Orthorhombic CoAgInSb from first principles

CoAgInSb was built from CoAgAlSb (Pmn21; itself made from NiSi by substitution) by replacing Al by In.

Structure relaxed by PBE in a DFT program. Also run on that structure: r2SCAN+rVV10. Relaxed separately: the machine-learned potential PET-OMat-S.

Computing times, on virtual CPUs of a shared Intel Xeon (Granite Rapids) server
Method | k-points | One run
PBE | 10×6×7 | 1.8 min on 8 CPUs
r2SCAN+rVV10 | 10×6×7 | 3.2 min on 6 CPUs
PET-OMat-S | n/a | under 1 s on 1 CPU
One run is the wall time to compute the 8-atom cell from scratch, at fixed geometry with those k-points, plus any analysis of its bands, orbitals and charges, which differs between methods.

An atom moved by 1.1 Å as the cell relaxed, so its bonds may not be those that it was built with. The cell's proportions changed by 67% as it relaxed. The density of states is a broadened average over interpolated bands, and can be 20% or more from the value at the Fermi level itself. The spins were started parallel, and another order may lie lower.

data_CoAgInSb
_symmetry_space_group_name_H-M 'Pmn21'
_symmetry_Int_Tables_number 31
_cell_length_a 3.15
_cell_length_b 7.319
_cell_length_c 7.066
_cell_angle_alpha 90
_cell_angle_beta 90
_cell_angle_gamma 90
loop_
_atom_site_label
_atom_site_fract_x
_atom_site_fract_y
_atom_site_fract_z
In1 0 0.4304 0.2194
Co1 0 0.8556 0.7675
Ag1 0 0.265 0.5964
Sb1 0 0.9112 0.4167

At 0 K, PET-OMat-S finds no imaginary vibration in a supercell of 32 atoms. In PBE it is unstable against its elements.

Property | PBE | PET-OMat-S | r2SCAN+rVV10
Formation energy (eV/atom) | 0.107 | 0.094 | n/a
Spin moment per atom (μB) | 0.14 | n/a | 0.26
Volume per atom (Å³) | 20.36 | 20.26 | n/a
Bulk modulus (GPa) | n/a | 66 | n/a
Density of states at E_F (states/eV per atom) | 0.59 | n/a | 0.36

It has no band gap in PBE.